Mn2Ni4MgGa (R-3m)

Mn2Ni4MgGa was built from Mn2Ni4InGa (R-3m; itself made from Ni2MnIn by substitution) by replacing In by Mg.

How was it computed?
We optimised the atoms and lattice with plane-wave PBEsol in VASP, keeping the symmetry. For comparison we relaxed it with the machine-learned potential MACE-MPA-0.

Computing times, on virtual CPUs of a shared Intel Xeon server
Method | k-points | One run
PBEsol (VASP) | 10×10×10 | 2.3 min on 8 CPUs
MACE-MPA-0 | n/a | under 1 s on 1 CPU
One run is the wall time to compute the 8-atom cell from scratch, at fixed geometry with those k-points, plus any analysis of its bands, orbitals and charges, which differs between methods.

The formation energy's elemental references include antiferromagnetic fcc Mn. The density of states is a broadened average over interpolated bands, and can be 20% or more from the value at the Fermi level itself. The spins were started parallel, and another order may lie lower.

What does the calculation predict?
Property | PBEsol | MACE-MPA-0
Formation energy (eV/atom) | −0.167 | −0.212
Spin moment per atom (μB) | 1.04 | n/a
Volume per atom (Å³) | 12.03 | 12.68
Bulk modulus (GPa) | n/a | 138
Density of states at E_F (states/eV per atom) | 0.71 | n/a

It has no band gap in PBEsol, and the states at the Fermi level are mainly Ni d and Mn d.

What is known of its stability?
At 0 K, MACE-MPA-0 finds no imaginary vibration in a supercell of 32 atoms.

Where are the atoms?
The crystal is trigonal (R-3m). Its primitive cell in POSCAR format:
Mn2Ni4MgGa
1.0
0 0 -4.0801
-3.5335 0 -2.0401
1.1778 6.6758 2.0401
Mn Ni Ga Mg
2 4 1 1
Direct
0.7504 0.7504 0.2511
0.2496 0.2496 0.7489
0.1219 0.1219 0.3658
0.3726 0.3726 0.1179
0.6274 0.6274 0.8821
0.8781 0.8781 0.6342
0 0 0
0.5 0.5 0.5